Relaxed structures: ZrAgZn

In ZrAgZn, a fraction x of the Ag atoms was replaced by Au. Every composition used one cell of 12 atoms with 4 of these sites, and the atoms and the lattice relaxed.

ZrAgZn (P-6m2), relaxed in HISS:
{"group": "P-6m2", "cell": {"a": 4.641, "c": 2.886}, "sites": [["Ag", "1b", 0, 0, 0.5], ["Zn", "1d", "1/3", "2/3", 0.5], ["Zr", "1e", "2/3", "1/3", 0]]}

Zr4Ag3AuZn4 (Imm2), relaxed in PBEsol:
{"group": "Imm2", "cell": {"a": 4.546, "b": 11.511, "c": 7.876}, "sites": [["Ag", "2a", 0, 0, 0.6671], ["Ag", "4d", 0, 0.2485, 0.6666], ["Au", "2b", 0, 0.5, 0.6665], ["Zn", "2a", 0, 0, 0.3353], ["Zn", "2b", 0, 0.5, 0.3315], ["Zn", "4d", 0, 0.2523, 0.3332], ["Zr", "4d", 0, 0.1233, 0.0026], ["Zr", "4d", 0, 0.3745, 0.9974]]}

Zr2AgAuZn2 (Amm2), relaxed in r2SCAN:
{"group": "Amm2", "cell": {"a": 5.901, "b": 4.557, "c": 7.894}, "sites": [["Ag", "2a", 0, 0, 0.3333], ["Au", "2b", 0.5, 0, 0.3333], ["Zn", "2a", 0, 0, 0.6666], ["Zn", "2b", 0.5, 0, 0.6666], ["Zr", "4c", 0.2526, 0, 0]]}

Zr2AgAuZn2 (started in Amm2), relaxed in PBEsol:
{"group": "P-6m2", "cell": {"a": 4.531, "c": 5.796}, "sites": [["Ag", "1e", "2/3", "1/3", 0], ["Au", "1f", "2/3", "1/3", 0.5], ["Zn", "1c", "1/3", "2/3", 0], ["Zn", "1d", "1/3", "2/3", 0.5], ["Zr", "2g", 0, 0, 0.2522]]}

Zr2AgAuZn2 (Amm2), relaxed in HSE06:
{"group": "Amm2", "cell": {"a": 5.853, "b": 4.596, "c": 7.959}, "sites": [["Ag", "2b", 0.5, 0, 0.6667], ["Au", "2a", 0, 0, 0.6667], ["Zn", "2a", 0, 0, 0.3333], ["Zn", "2b", 0.5, 0, 0.3333], ["Zr", "4c", 0.2471, 0, 0]]}

Zr2AgAuZn2 (Amm2), relaxed in HISS:
{"group": "Amm2", "cell": {"a": 5.914, "b": 4.572, "c": 7.921}, "sites": [["Ag", "2a", 0, 0, 0.3333], ["Au", "2b", 0.5, 0, 0.3334], ["Zn", "2a", 0, 0, 0.6666], ["Zn", "2b", 0.5, 0, 0.6666], ["Zr", "4c", 0.2533, 0, 0]]}

Zr4AgAu3Zn4 (Imm2), relaxed in PBEsol:
{"group": "Imm2", "cell": {"a": 4.51, "b": 11.705, "c": 7.815}, "sites": [["Ag", "2b", 0, 0.5, 0.667], ["Au", "2a", 0, 0, 0.6665], ["Au", "4d", 0, 0.2519, 0.6666], ["Zn", "2a", 0, 0, 0.3316], ["Zn", "2b", 0, 0.5, 0.3353], ["Zn", "4d", 0, 0.2477, 0.3333], ["Zr", "4d", 0, 0.1268, 0.9975], ["Zr", "4d", 0, 0.3758, 0.0024]]}

ZrAuZn (Amm2), relaxed in r2SCAN:
{"group": "Amm2", "cell": {"a": 3.0, "b": 4.517, "c": 7.83}, "sites": [["Au", "2b", 0.5, 0, 0.3333], ["Zn", "2b", 0.5, 0, 0.6665], ["Zr", "2a", 0, 0, 0.0001]]}

ZrAuZn (Amm2), relaxed in PBEsol:
{"group": "Amm2", "cell": {"a": 2.949, "b": 4.493, "c": 7.788}, "sites": [["Au", "2b", 0.5, 0, 0.3333], ["Zn", "2b", 0.5, 0, 0.6666], ["Zr", "2a", 0, 0, 0.0001]]}

ZrAuZn (Amm2), relaxed in HSE06:
{"group": "Amm2", "cell": {"a": 2.983, "b": 4.543, "c": 7.877}, "sites": [["Au", "2b", 0.5, 0, 0.3334], ["Zn", "2b", 0.5, 0, 0.6665], ["Zr", "2a", 0, 0, 0.0001]]}

ZrAuZn (Amm2), relaxed in HISS:
{"group": "Amm2", "cell": {"a": 2.996, "b": 4.528, "c": 7.852}, "sites": [["Au", "2b", 0.5, 0, 0.3334], ["Zn", "2b", 0.5, 0, 0.6665], ["Zr", "2a", 0, 0, 0.0001]]}
